Relaxed structures: NdCrO3

In NdCrO3, every Cr atom was replaced by Al, V or Mn. Each began in the structure of NdCrO3, and the atoms and the lattice relaxed within its symmetry.

NdCrO3 (Pm-3m), spin-polarized, not the ground state, unstable to distortion according to a learned potential, relaxed in PBEsol (VASP):
{"group": "Pm-3m", "cell": {"a": 3.803}, "sites": [["Cr", "1b", 0.5, 0.5, 0.5], ["Nd", "1a", 0, 0, 0], ["O", "3c", 0, 0.5, 0.5]]}

NdAlO3 (Pm-3m), spin-polarized, not the ground state, unstable to distortion according to a learned potential, relaxed in PBEsol (VASP):
{"group": "Pm-3m", "cell": {"a": 3.72}, "sites": [["Al", "1b", 0.5, 0.5, 0.5], ["Nd", "1a", 0, 0, 0], ["O", "3c", 0, 0.5, 0.5]]}

NdMnO3 (Pm-3m), spin-polarized, not the ground state, unstable to distortion according to a learned potential, relaxed in PBEsol (VASP):
{"group": "Pm-3m", "cell": {"a": 3.797}, "sites": [["Mn", "1b", 0.5, 0.5, 0.5], ["Nd", "1a", 0, 0, 0], ["O", "3c", 0, 0.5, 0.5]]}

NdVO3 (Pm-3m), held on the lattice of NdCrO3, spin-polarized, relaxed in PBEsol (VASP):
{"group": "Pm-3m", "cell": {"a": 3.803}, "sites": [["Nd", "1a", 0, 0, 0], ["O", "3c", 0, 0.5, 0.5], ["V", "1b", 0.5, 0.5, 0.5]]}
